Relaxed structures: CoGe

Biaxial strain was applied to CoGe in the (001) plane. Positive strain is tensile. The atoms and the rest of the lattice relaxed, so that the only stress is the imposed one.

CoGe (P213), relaxed in r2SCAN (VASP):
{"group": "P2_13", "cell": {"a": 4.579}, "sites": [["Co", "4a", 0.1132, 0.1132, 0.1132], ["Ge", "4a", 0.0897, 0.5897, 0.9103]]}

CoGe (P213), relaxed in vdW-DF2 (VASP):
{"group": "P2_13", "cell": {"a": 4.833}, "sites": [["Co", "4a", 0.1327, 0.1327, 0.1327], ["Ge", "4a", 0.0826, 0.5826, 0.9174]]}

CoGe (P213), -1.2% biaxial strain in the (001) plane, relaxed in r2SCAN (VASP):
{"group": "P2_12_12_1", "cell": {"a": 4.524, "b": 4.524, "c": 4.633}, "sites": [["Co", "4a", 0.1122, 0.1112, 0.1132], ["Ge", "4a", 0.092, 0.5897, 0.9114]]}

CoGe (P213), -1.2% biaxial strain in the (001) plane, relaxed in PBEsol (GPAW):
{"group": "P2_12_12_1", "cell": {"a": 4.521, "b": 4.521, "c": 4.63}, "sites": [["Co", "4a", 0.1105, 0.1097, 0.1116], ["Ge", "4a", 0.0921, 0.5902, 0.9108]]}

CoGe (P213), -1.2% biaxial strain in the (001) plane, relaxed in vdW-DF2 (VASP):
{"group": "P2_12_12_1", "cell": {"a": 4.775, "b": 4.775, "c": 4.908}, "sites": [["Co", "4a", 0.1309, 0.1286, 0.1339], ["Ge", "4a", 0.0877, 0.5815, 0.9197]]}

CoGe (P213), -2.4% biaxial strain in the (001) plane, relaxed in r2SCAN (VASP):
{"group": "P2_12_12_1", "cell": {"a": 4.469, "b": 4.469, "c": 4.695}, "sites": [["Co", "4a", 0.1116, 0.1099, 0.1137], ["Ge", "4a", 0.0939, 0.5899, 0.9128]]}

CoGe (P213), -2.4% biaxial strain in the (001) plane, relaxed in PBEsol (GPAW):
{"group": "P2_12_12_1", "cell": {"a": 4.466, "b": 4.466, "c": 4.693}, "sites": [["Co", "4a", 0.1101, 0.1086, 0.1123], ["Ge", "4a", 0.0939, 0.5902, 0.9119]]}

CoGe (P213), -2.4% biaxial strain in the (001) plane, relaxed in vdW-DF2 (VASP):
{"group": "P2_12_12_1", "cell": {"a": 4.717, "b": 4.717, "c": 4.991}, "sites": [["Co", "4a", 0.1296, 0.1245, 0.1349], ["Ge", "4a", 0.0933, 0.5806, 0.9226]]}

CoGe (P213), -3.6% biaxial strain in the (001) plane, relaxed in r2SCAN (VASP):
{"group": "P2_12_12_1", "cell": {"a": 4.414, "b": 4.414, "c": 4.77}, "sites": [["Co", "4a", 0.1117, 0.1091, 0.1148], ["Ge", "4a", 0.0961, 0.5899, 0.9144]]}

CoGe (P213), -3.6% biaxial strain in the (001) plane, relaxed in PBEsol (GPAW):
{"group": "P2_12_12_1", "cell": {"a": 4.411, "b": 4.411, "c": 4.767}, "sites": [["Co", "4a", 0.1101, 0.1081, 0.1135], ["Ge", "4a", 0.0957, 0.5904, 0.9132]]}

CoGe (P213), -3.6% biaxial strain in the (001) plane, relaxed in vdW-DF2 (VASP):
{"group": "P2_12_12_1", "cell": {"a": 4.659, "b": 4.659, "c": 5.076}, "sites": [["Co", "4a", 0.1284, 0.1207, 0.1355], ["Ge", "4a", 0.098, 0.5801, 0.9251]]}

CoGe (P213), -3.6% biaxial strain in the (001) plane, other dimensions held, relaxed in r2SCAN (VASP):
{"group": "P2_12_12_1", "cell": {"a": 4.414, "b": 4.414, "c": 4.579}, "sites": [["Co", "4a", 0.1076, 0.1074, 0.1095], ["Ge", "4a", 0.0928, 0.5913, 0.91]]}

CoGe (P213), -3.6% biaxial strain in the (001) plane, other dimensions held, relaxed in PBEsol (GPAW):
{"group": "P2_12_12_1", "cell": {"a": 4.411, "b": 4.411, "c": 4.576}, "sites": [["Co", "4a", 0.1066, 0.1066, 0.1086], ["Ge", "4a", 0.0927, 0.5915, 0.9095]]}

CoGe (P213), -3.6% biaxial strain in the (001) plane, other dimensions held, relaxed in vdW-DF2 (VASP):
{"group": "P2_12_12_1", "cell": {"a": 4.659, "b": 4.659, "c": 4.833}, "sites": [["Co", "4a", 0.1207, 0.1172, 0.123], ["Ge", "4a", 0.0924, 0.5853, 0.9168]]}
